Relaxed structures: LaLuO3

In LaLuO3, one Lu atom in 6 was replaced by Sc or Hf. All runs used one cell of 30 atoms, in which the atoms and the lattice relaxed.

Hf substituting for Lu in LaLuO3 (P3m1), 1 in 6, spin-polarized, relaxed in PBE (VASP):
{"group": "P31m", "cell": {"a": 6.512, "c": 12.016}, "sites": [["Hf", "1a", 0, 0, 0.643], ["La", "3c", 0, 0.3243, 0.391], ["La", "3c", 0, 0.3366, 0.8887], ["Lu", "1a", 0, 0, 0.1296], ["Lu", "2b", "1/3", "2/3", 0.1373], ["Lu", "2b", "1/3", "2/3", 0.6275], ["O", "1a", 0, 0, 0.3041], ["O", "1a", 0, 0, 0.8162], ["O", "2b", "1/3", "2/3", 0.3157], ["O", "2b", "1/3", "2/3", 0.8072], ["O", "3c", 0, 0.3078, 0.6633], ["O", "3c", 0, 0.3347, 0.1589], ["O", "3c", 0, 0.621, 0.512], ["O", "3c", 0, 0.6674, 0.9964]]}
